Relaxed structures: Sc4AsSe4

Films of Sc4AsSe4 with (110) faces were cut to different thicknesses. Each has the bulk's composition, and bare surfaces. Indices refer to the conventional cell of the ordered crystal (I4/m). The in-plane lattice was held at the bulk's, and all atoms relaxed.

Sc4AsSe4 (I4/m), relaxed in GAM (VASP):
{"group": "I4/m", "cell": {"a": 8.701, "c": 5.575}, "sites": [["As", "2a", 0, 0, 0], ["Sc", "8h", 0.0949, 0.2869, 0], ["Se", "8h", 0.0997, 0.3023, 0.5]]}

Sc4AsSe4 (I4/m), relaxed in vdW-DF-cx (SIESTA):
{"group": "I4/m", "cell": {"a": 8.529, "c": 5.462}, "sites": [["As", "2a", 0, 0, 0], ["Sc", "8h", 0.0959, 0.2905, 0], ["Se", "8h", 0.097, 0.2979, 0.5]]}

The (110) surface of Sc4AsSe4 (I4/m), 6.0 Å film, relaxed in r2SCAN (VASP):
9
Lattice="6.6708 0.0092 0 -2.2617 4.9967 0 0 0 17.7197" pbc="T T F"
Se 2.968 4.354 6.064
Sc 4.323 1.957 6.667
Se 2.142 0.97 7.606
Sc 1.132 3.522 7.774
As -1.131 2.498 8.86
Sc 3.277 1.483 9.946
Se 2.267 4.036 10.114
Sc 0.086 3.049 11.053
Se 1.441 0.652 11.656

The (110) surface of Sc4AsSe4 (I4/m), 6.0 Å film, relaxed in PBEsol (Quantum ESPRESSO):
9
Lattice="6.5604 0.0004 0 -2.2308 4.9284 0 0 0 17.7197" pbc="T T F"
Se 2.97 4.313 6.12
Sc 4.222 1.911 6.683
Se 2.051 0.928 7.603
Sc 1.139 3.485 7.8
As -1.115 2.464 8.86
Sc 3.19 1.444 9.92
Se 2.279 4.001 10.117
Sc 0.108 3.018 11.037
Se 1.36 0.616 11.6

The (110) surface of Sc4AsSe4 (I4/m), 6.0 Å film, relaxed in GAM (VASP):
9
Lattice="6.7571 -0.0016 0 -2.2991 5.0795 0 0 0 17.7197" pbc="T T F"
Se 2.982 4.41 6.046
Sc 4.344 1.966 6.679
Se 2.151 0.973 7.586
Sc 1.177 3.593 7.776
As -1.15 2.54 8.86
Sc 3.281 1.485 9.944
Se 2.307 4.104 10.134
Sc 0.114 3.111 11.04
Se 1.476 0.668 11.674

The (110) surface of Sc4AsSe4 (I4/m), 6.0 Å film, relaxed in vdW-DF-cx (SIESTA):
9
Lattice="6.6203 -0.0007 0 -2.252 4.9753 0 0 0 17.7197" pbc="T T F"
Se 2.981 4.346 6.083
Sc 4.273 1.934 6.671
Se 2.076 0.94 7.589
Sc 1.147 3.516 7.792
As -1.126 2.488 8.86
Sc 3.221 1.458 9.928
Se 2.293 4.035 10.131
Sc 0.095 3.04 11.049
Se 1.388 0.628 11.637

The (110) surface of Sc4AsSe4 (I4/m), 12.0 Å film, relaxed in r2SCAN (VASP):
18
Lattice="6.6708 0.0092 0 -2.2617 4.9967 0 0 0 23.7042" pbc="T T F"
Se 2.896 4.321 5.993
Sc 4.251 1.924 6.6
Se 2.134 0.966 7.633
Sc 1.126 3.52 7.773
As 5.531 2.503 8.725
Sc 3.395 1.537 10.002
Se 2.2 4.006 10.101
Sc -0.103 2.964 11.138
Se 1.117 0.505 11.235
Se 4.423 2.002 12.469
Sc 3.381 4.541 12.566
Se 1.078 3.498 13.603
Sc 2.145 0.971 13.702
As 0.009 0.004 14.98
Sc 2.153 3.985 15.931
Se 3.406 1.542 16.071
Sc 1.289 0.583 17.104
Se 0.382 3.183 17.712

The (110) surface of Sc4AsSe4 (I4/m), 12.0 Å film, relaxed in PBEsol (Quantum ESPRESSO):
18
Lattice="6.5604 0.0004 0 -2.2308 4.9284 0 0 0 23.7042" pbc="T T F"
Se 2.879 4.272 6.084
Sc 4.155 1.881 6.671
Se 2.051 0.928 7.705
Sc 1.11 3.471 7.83
As 5.433 2.459 8.781
Sc 3.318 1.502 10.055
Se 2.201 3.965 10.11
Se 1.078 0.488 11.208
Sc -0.078 2.934 11.168
Se 4.366 1.976 12.496
Sc 3.292 4.459 12.536
Sc 2.127 0.963 13.649
Se 1.014 3.428 13.595
As 0.012 0.006 14.923
Sc 2.104 3.922 15.874
Se 3.394 1.536 15.999
Sc 1.29 0.584 17.034
Se 0.335 3.121 17.621

The (110) surface of Sc4AsSe4 (I4/m), 12.0 Å film, relaxed in GAM (VASP):
18
Lattice="6.7571 -0.0016 0 -2.2991 5.0795 0 0 0 23.7042" pbc="T T F"
Se 2.879 4.363 5.929
Sc 4.26 1.928 6.567
Se 2.151 0.974 7.607
Sc 1.151 3.581 7.741
As 5.593 2.532 8.674
Sc 3.458 1.565 9.996
Se 2.222 4.066 10.078
Sc -0.119 3.006 11.101
Se 1.118 0.506 11.222
Se 4.49 2.032 12.482
Sc 3.428 4.612 12.604
Se 1.086 3.552 13.626
Sc 2.149 0.973 13.708
As 0.014 0.006 15.03
Sc 2.158 4.037 15.963
Se 3.456 1.564 16.098
Sc 1.348 0.61 17.137
Se 0.429 3.254 17.775

The (110) surface of Sc4AsSe4 (I4/m), 12.0 Å film, relaxed in vdW-DF-cx (SIESTA):
18
Lattice="6.6203 -0.0007 0 -2.252 4.9753 0 0 0 23.7042" pbc="T T F"
Se 2.895 4.308 6.031
Sc 4.204 1.903 6.636
Se 2.076 0.939 7.663
Sc 1.117 3.503 7.796
As 5.484 2.482 8.759
Sc 3.357 1.52 10.033
Se 2.217 4.001 10.096
Se 1.092 0.494 11.206
Sc -0.084 2.959 11.151
Se 4.403 1.993 12.498
Sc 3.327 4.503 12.553
Se 1.026 3.462 13.608
Sc 2.137 0.967 13.671
As 0.011 0.005 14.946
Sc 2.125 3.959 15.908
Se 3.419 1.547 16.042
Sc 1.29 0.584 17.068
Se 0.348 3.155 17.673

The (110) surface of Sc4AsSe4 (I4/m), 18.0 Å film, relaxed in r2SCAN (VASP):
27
Lattice="6.6708 0.0092 0 -2.2617 4.9967 0 0 0 29.6887" pbc="T T F"
Se 2.896 4.321 5.944
Sc 4.25 1.924 6.558
Se 2.129 0.964 7.586
Sc 1.115 3.515 7.714
As 5.53 2.503 8.685
Sc 3.389 1.534 9.953
Se 2.19 4.002 10.041
Sc -0.097 2.966 11.107
Se 1.127 0.51 11.206
Se 4.416 1.999 12.412
Sc 3.358 4.53 12.513
Se 1.088 3.502 13.596
Sc 2.139 0.968 13.69
As 0 0 14.844
Sc 2.27 4.038 15.999
Se 3.322 1.503 16.093
Sc 1.051 0.476 17.176
Se -0.007 3.007 17.276
Se 3.282 4.496 18.483
Sc 4.507 2.04 18.582
Se 2.219 1.004 19.648
Sc 1.02 3.472 19.735
As -1.121 2.503 21.004
Sc 3.294 1.491 21.975
Se 2.28 4.042 22.103
Sc 0.16 3.082 23.131
Se 1.514 0.685 23.744

The (110) surface of Sc4AsSe4 (I4/m), 18.0 Å film, relaxed in PBEsol (Quantum ESPRESSO):
27
Lattice="6.5604 0.0004 0 -2.2308 4.9284 0 0 0 29.6887" pbc="T T F"
Se 2.881 4.273 6.092
Sc 4.157 1.882 6.684
Se 2.051 0.928 7.713
Sc 1.099 3.466 7.824
As 5.434 2.459 8.797
Sc 3.311 1.498 10.066
Se 2.191 3.961 10.1
Se 1.083 0.49 11.224
Sc -0.07 2.937 11.197
Se 4.36 1.974 12.493
Sc 3.269 4.449 12.538
Se 1.023 3.432 13.644
Sc 2.119 0.959 13.681
As 0 0 14.844
Se 3.307 1.497 16.045
Sc 2.211 3.97 16.007
Sc 1.061 0.48 17.151
Se -0.031 2.955 17.195
Sc 4.4 1.992 18.492
Se 3.246 4.438 18.465
Se 2.138 0.968 19.588
Sc 1.019 3.43 19.623
As -1.104 2.469 20.891
Sc 3.231 1.462 21.865
Se 2.279 4.001 21.976
Sc 0.173 3.047 23.005
Se 1.449 0.656 23.597

The (110) surface of Sc4AsSe4 (I4/m), 18.0 Å film, relaxed in GAM (VASP):
27
Lattice="6.7571 -0.0016 0 -2.2991 5.0795 0 0 0 29.6887" pbc="T T F"
Se 2.883 4.365 5.838
Sc 4.266 1.931 6.483
Se 2.154 0.975 7.518
Sc 1.142 3.577 7.638
As 5.597 2.534 8.594
Sc 3.457 1.565 9.905
Se 2.213 4.062 9.974
Sc -0.109 3.011 11.028
Se 1.134 0.513 11.163
Se 4.485 2.03 12.383
Sc 3.389 4.594 12.507
Se 1.099 3.558 13.587
Sc 2.145 0.971 13.667
As 0 0 14.844
Sc 2.313 4.107 16.021
Se 3.359 1.52 16.101
Sc 1.069 0.484 17.182
Se -0.027 3.048 17.305
Se 3.324 4.564 18.526
Sc 4.567 2.067 18.661
Se 2.245 1.016 19.715
Sc 1.001 3.513 19.784
As -1.139 2.544 21.095
Sc 3.316 1.501 22.051
Se 2.304 4.103 22.171
Sc 0.192 3.147 23.206
Se 1.575 0.713 23.851

The (110) surface of Sc4AsSe4 (I4/m), 18.0 Å film, relaxed in vdW-DF-cx (SIESTA):
27
Lattice="6.6203 -0.0007 0 -2.252 4.9753 0 0 0 29.6887" pbc="T T F"
Se 2.893 4.307 6.008
Sc 4.205 1.903 6.62
Se 2.074 0.939 7.644
Sc 1.107 3.499 7.765
As 5.483 2.482 8.746
Sc 3.351 1.517 10.013
Se 2.207 3.996 10.064
Sc -0.079 2.961 11.15
Se 1.096 0.496 11.196
Se 4.394 1.989 12.469
Sc 3.3 4.491 12.53
Se 1.034 3.465 13.63
Sc 2.125 0.962 13.674
As 0 0 14.844
Sc 2.243 4.013 16.015
Se 3.335 1.509 16.059
Sc 1.068 0.484 17.159
Se -0.026 2.985 17.219
Sc 4.448 2.013 18.539
Se 3.273 4.479 18.493
Se 2.161 0.978 19.625
Sc 1.018 3.458 19.676
As -1.115 2.493 20.943
Sc 3.261 1.476 21.924
Se 2.294 4.036 22.045
Sc 0.164 3.071 23.068
Se 1.475 0.668 23.681
